Crystal record: Mn3P4 (Immm)

Mn3P4 was built from Mn3B4 (Immm) by replacing B by P.

PBEsol: plane-wave DFT (VASP), gave the structure
r2SCAN: meta-GGA DFT (VASP), at the PBEsol geometry

Computing times, on virtual CPUs of a shared Intel Xeon server
Method | k-points | One run
PBEsol (VASP) | 10×10×10 | not given
r2SCAN (VASP) | 10×10×10 | not given
PBEsol+DMFT (w2dynamics) | 12×12×12 | 14 min on 8 CPUs
One run is the wall time to compute the 7-atom cell from scratch, at fixed geometry with those k-points, plus any analysis of its bands, orbitals and charges, which differs between methods. DMFT's k-points and times are for primitive cells, which can have fewer atoms, and one run covers its bands and all the iterations of its loop.

The cell's proportions changed by 49% as it relaxed. A machine-learned potential finds that this structure, once disturbed, distorts and gains at least 151 meV per atom. The formation energy's elemental references include antiferromagnetic fcc Mn and orthorhombic P. The density of states is a broadened average over interpolated bands, and can be 20% or more from the value at the Fermi level itself. The spins were started parallel, and another order may lie lower.

The crystal is orthorhombic (Immm). Its primitive cell in extended XYZ format, in Å:
7
Lattice="-3.6226 0 0 0 2.7289 0 1.8113 -1.3644 -8.7701" pbc="T T T"
P -1.811 1.364 -1.431
P 0 0 -7.339
P 0 1.364 -3.08
P -1.811 0 -5.691
Mn 0 0 0
Mn 0 1.364 -5.327
Mn -1.811 0 -3.443

Method | Formation energy (eV/atom) | Spin moment per atom (μB) | Volume per atom (Å³) | Density of states at E_F (states/eV per atom)
PBEsol | −0.031 | 0.56 | 12.39 | 0.59
r2SCAN | n/a | 0.69 | n/a | 0.49

It has no band gap in PBEsol, and the states at the Fermi level are mainly Mn d. The machine-learned potential MACE-MPA-0 has no result, as it relaxes the crystal to another structure. Dynamical mean-field theory (PBEsol+DMFT in w2dynamics; U = 6 eV and J = 0.76 eV on Mn d; a static U of 2 eV on P p) describes the paramagnet at 600 K. Such results depend on U and J, and some true Mott insulators stay metals. The paramagnet is a bad metal, in which d electrons of Mn scatter too strongly to form quasiparticles, so it has no mass enhancement. It has unscreened d moments of up to 3.5 μB.